Relaxed structures: Ti2SeS

In Ti2SeS, every Ti atom was replaced by V, Zr or Hf. Each began in the structure of Ti2SeS, and the atoms and the lattice relaxed within its symmetry.

Ti2SeS (Imm2), relaxed in LDA (SIESTA):
{"group": "Imm2", "cell": {"a": 3.286, "b": 6.552, "c": 5.688}, "sites": [["S", "2b", 0, 0.5, 0.997], ["Se", "2a", 0, 0, 0.0047], ["Ti", "4d", 0, 0.243, 0.6658]]}

V2SeS (Imm2), relaxed in PBEsol (VASP):
{"group": "Imm2", "cell": {"a": 3.194, "b": 6.287, "c": 5.532}, "sites": [["S", "2b", 0, 0.5, 0.9974], ["Se", "2a", 0, 0, 0.004], ["V", "4d", 0, 0.2441, 0.666]]}

V2SeS (Imm2), relaxed in LDA (SIESTA):
{"group": "Imm2", "cell": {"a": 3.188, "b": 6.295, "c": 5.518}, "sites": [["S", "2b", 0, 0.5, 0.9969], ["Se", "2a", 0, 0, 0.0053], ["V", "4d", 0, 0.2422, 0.6656]]}

Zr2SeS (Imm2), relaxed in PBEsol (VASP):
{"group": "Imm2", "cell": {"a": 3.473, "b": 7.043, "c": 6.015}, "sites": [["S", "2b", 0, 0.5, 0.9968], ["Se", "2a", 0, 0, 0.0043], ["Zr", "4d", 0, 0.2448, 0.6661]]}

Zr2SeS (Imm2), relaxed in LDA (SIESTA):
{"group": "Imm2", "cell": {"a": 3.459, "b": 7.036, "c": 5.986}, "sites": [["S", "2b", 0, 0.5, 0.9967], ["Se", "2a", 0, 0, 0.0047], ["Zr", "4d", 0, 0.244, 0.6659]]}

Hf2SeS (Imm2), relaxed in PBEsol (VASP):
{"group": "Imm2", "cell": {"a": 3.412, "b": 7.012, "c": 5.912}, "sites": [["Hf", "4d", 0, 0.2445, 0.6661], ["S", "2b", 0, 0.5, 0.9969], ["Se", "2a", 0, 0, 0.0043]]}

Hf2SeS (Imm2), relaxed in LDA (SIESTA):
{"group": "Imm2", "cell": {"a": 3.394, "b": 6.991, "c": 5.875}, "sites": [["Hf", "4d", 0, 0.2437, 0.6659], ["S", "2b", 0, 0.5, 0.9969], ["Se", "2a", 0, 0, 0.0048]]}

Zr2SeS (Imm2), held on the lattice of Ti2SeS, relaxed in r2SCAN (VASP):
{"group": "Imm2", "cell": {"a": 3.345, "b": 6.612, "c": 5.797}, "sites": [["S", "2b", 0, 0.5, 0.9956], ["Se", "2a", 0, 0, 0.0052], ["Zr", "4d", 0, 0.2446, 0.6663]]}

Zr2SeS (Imm2), held on the lattice of Ti2SeS, relaxed in PBEsol (VASP):
{"group": "Imm2", "cell": {"a": 3.297, "b": 6.559, "c": 5.712}, "sites": [["S", "2b", 0, 0.5, 0.9947], ["Se", "2a", 0, 0, 0.0061], ["Zr", "4d", 0, 0.244, 0.6663]]}

Zr2SeS (Imm2), held on the lattice of Ti2SeS, relaxed in LDA (SIESTA):
{"group": "Imm2", "cell": {"a": 3.285, "b": 6.551, "c": 5.688}, "sites": [["S", "2b", 0, 0.5, 0.9945], ["Se", "2a", 0, 0, 0.0067], ["Zr", "4d", 0, 0.2433, 0.6661]]}
